Relaxed structures: La2Zn3Ga2

In La2Zn3Ga2, a fraction x of the Zn atoms was replaced by Cd. Every composition used one cell of 7 atoms with 3 of these sites, and the atoms and the lattice relaxed.

La2Zn3Ga2 (C2/m), relaxed in PBEsol (our DFT code):
{"group": "C2/m", "cell": {"a": 10.655, "b": 4.432, "c": 6.605, "beta": 111.79}, "sites": [["Ga", "4i", 0.1515, 0.5, 0.2674], ["La", "4i", 0.1541, 0.5, 0.7688], ["Zn", "2a", 0, 0, 0], ["Zn", "4i", 0.0893, 0, 0.4152]]}

La2Zn3Ga2 (C2/m), relaxed in HSE06 (our DFT code):
{"group": "C2/m", "cell": {"a": 10.922, "b": 4.497, "c": 6.742, "beta": 111.75}, "sites": [["Ga", "4i", 0.1502, 0.5, 0.2622], ["La", "4i", 0.1539, 0.5, 0.7636], ["Zn", "2a", 0, 0, 0], ["Zn", "4i", 0.0898, 0, 0.4143]]}

La2Zn3Ga2 (C2/m), relaxed in HSE12 (our DFT code):
{"group": "C2/m", "cell": {"a": 10.931, "b": 4.496, "c": 6.746, "beta": 111.83}, "sites": [["Ga", "4i", 0.1501, 0.5, 0.2621], ["La", "4i", 0.1538, 0.5, 0.7629], ["Zn", "2a", 0, 0, 0], ["Zn", "4i", 0.0898, 0, 0.4136]]}

La2Zn3Ga2 (C2/m), relaxed in LDA (CP2K):
{"group": "C2/m", "cell": {"a": 10.572, "b": 4.396, "c": 6.547, "beta": 111.47}, "sites": [["Ga", "4i", 0.1513, 0.5, 0.2671], ["La", "4i", 0.154, 0.5, 0.7685], ["Zn", "2a", 0, 0, 0], ["Zn", "4i", 0.0887, 0, 0.4136]]}

La2Zn2CdGa2 (C2/m), relaxed in PBEsol (our DFT code):
{"group": "C2/m", "cell": {"a": 10.658, "b": 4.505, "c": 6.711, "beta": 109.89}, "sites": [["Cd", "2a", 0, 0, 0], ["Ga", "4i", 0.157, 0.5, 0.2761], ["La", "4i", 0.151, 0.5, 0.7638], ["Zn", "4i", 0.0937, 0, 0.4261]]}

La2Zn2CdGa2 (C2/m), relaxed in HSE06 (our DFT code):
{"group": "C2/m", "cell": {"a": 10.906, "b": 4.573, "c": 6.823, "beta": 109.89}, "sites": [["Cd", "2a", 0, 0, 0], ["Ga", "4i", 0.1561, 0.5, 0.2729], ["La", "4i", 0.151, 0.5, 0.7604], ["Zn", "4i", 0.094, 0, 0.4255]]}

La2Zn2CdGa2 (C2/m), relaxed in HSE12 (our DFT code):
{"group": "C2/m", "cell": {"a": 10.928, "b": 4.567, "c": 6.829, "beta": 110.16}, "sites": [["Cd", "2a", 0, 0, 0], ["Ga", "4i", 0.1554, 0.5, 0.2724], ["La", "4i", 0.1514, 0.5, 0.7601], ["Zn", "4i", 0.0939, 0, 0.4251]]}

La2Zn2CdGa2 (C2/m), relaxed in LDA (CP2K):
{"group": "C2/m", "cell": {"a": 10.581, "b": 4.466, "c": 6.659, "beta": 109.82}, "sites": [["Cd", "2a", 0, 0, 0], ["Ga", "4i", 0.1575, 0.5, 0.2781], ["La", "4i", 0.1508, 0.5, 0.7651], ["Zn", "4i", 0.0931, 0, 0.4253]]}

La2ZnCd2Ga2 (Cm), relaxed in PBEsol (our DFT code):
{"group": "Cm", "cell": {"a": 10.798, "b": 4.581, "c": 6.831, "beta": 109.68}, "sites": [["Cd", "2a", 0.0942, 0, 0.4273], ["Cd", "2a", 0.4996, 0.5, 0.9908], ["Ga", "2a", 0.1589, 0.5, 0.2595], ["Ga", "2a", 0.3482, 0, 0.7394], ["La", "2a", 0.153, 0.5, 0.7713], ["La", "2a", 0.3498, 0, 0.2374], ["Zn", "2a", 0.3963, 0.5, 0.5741]]}

La2ZnCd2Ga2 (Cm), relaxed in HSE12 (our DFT code):
{"group": "Cm", "cell": {"a": 11.062, "b": 4.635, "c": 6.951, "beta": 110.23}, "sites": [["Cd", "2a", 0.0944, 0, 0.4266], ["Cd", "2a", 0.4997, 0.5, 0.9916], ["Ga", "2a", 0.1563, 0.5, 0.2567], ["Ga", "2a", 0.3497, 0, 0.7414], ["La", "2a", 0.1539, 0.5, 0.7684], ["La", "2a", 0.3485, 0, 0.2404], ["Zn", "2a", 0.3974, 0.5, 0.5749]]}

La2Cd3Ga2 (C2/m), relaxed in PBEsol (our DFT code):
{"group": "C2/m", "cell": {"a": 10.927, "b": 4.592, "c": 7.065, "beta": 110.71}, "sites": [["Cd", "2a", 0, 0, 0], ["Cd", "4i", 0.1046, 0, 0.4276], ["Ga", "4i", 0.1524, 0.5, 0.2365], ["La", "4i", 0.1509, 0.5, 0.7728]]}

La2Cd3Ga2 (C2/m), relaxed in HSE06 (our DFT code):
{"group": "C2/m", "cell": {"a": 11.165, "b": 4.657, "c": 7.168, "beta": 110.81}, "sites": [["Cd", "2a", 0, 0, 0], ["Cd", "4i", 0.1038, 0, 0.4269], ["Ga", "4i", 0.1512, 0.5, 0.2382], ["La", "4i", 0.1521, 0.5, 0.7714]]}

La2Cd3Ga2 (C2/m), relaxed in HSE12 (our DFT code):
{"group": "C2/m", "cell": {"a": 11.175, "b": 4.653, "c": 7.163, "beta": 110.96}, "sites": [["Cd", "2a", 0, 0, 0], ["Cd", "4i", 0.1036, 0, 0.4267], ["Ga", "4i", 0.1507, 0.5, 0.2384], ["La", "4i", 0.1524, 0.5, 0.7711]]}
